Mo3VTe2Se6 (Pm)

Mo3VTe2Se6 was derived from Mo3VS2Se6 (Pm; itself made from MoSe2 by substitution) by replacing S by Te.

The geometry is from r2SCAN+D3(BJ) (VASP, 500 eV cutoff) under symmetry constraints. Values from rev-vdW-DF2 (VASP) follow a separate relaxation.

Computing times, on virtual CPUs of a shared AMD EPYC server
Method | k-points | One run
r2SCAN+D3(BJ) (VASP) | 6×10×3 | not given
r2SCAN+D3(BJ) (GPAW) | 6×10×3 | 5 min on 8 CPUs
rev-vdW-DF2 (VASP) | 6×10×3 | not given
r2SCAN-L (VASP) | 6×10×3 | not given
r2SCAN (VASP) | 6×10×3 | not given
One run is the wall time to compute the 12-atom cell from scratch, at fixed geometry with those k-points, plus any analysis of its bands, orbitals and charges, which differs between methods.

The density of states is a broadened average over interpolated bands, and can be 20% or more from the value at the Fermi level itself.

The crystal is monoclinic (Pm). Its primitive cell in extended XYZ format, in Å:
12
Lattice="0 5.8451 0.003 3.3676 0 0 0 -0.0031 -13.0305" pbc="T T T"
Te 1.684 4.865 -4.979
Te 0 1.944 -4.983
V 1.684 4.861 -9.834
Se 1.684 4.863 -1.494
Se 0 3.935 -8.257
Se 0 3.937 -11.409
Se 0 1.942 -1.493
Se 1.684 0.944 -8.241
Se 1.684 0.946 -11.431
Mo 0 3.889 -3.104
Mo 1.684 0.968 -3.105
Mo 0 1.959 -9.836

Formation energy (eV/atom): r2SCAN+D3(BJ) gives −0.622, rev-vdW-DF2 gives −0.559
Volume per atom (Å³): r2SCAN+D3(BJ) gives 21.37, rev-vdW-DF2 gives 21.33
Density of states within 0.4 eV of E_F (states/eV per atom): r2SCAN+D3(BJ) gives 0.40, rev-vdW-DF2 gives 0.44

It has no band gap in r2SCAN+D3(BJ), and the states at the Fermi level are mainly Mo d and V d. The hybrid HSE06+D3(BJ) in the program VASP has no result, as it failed a test of convergence.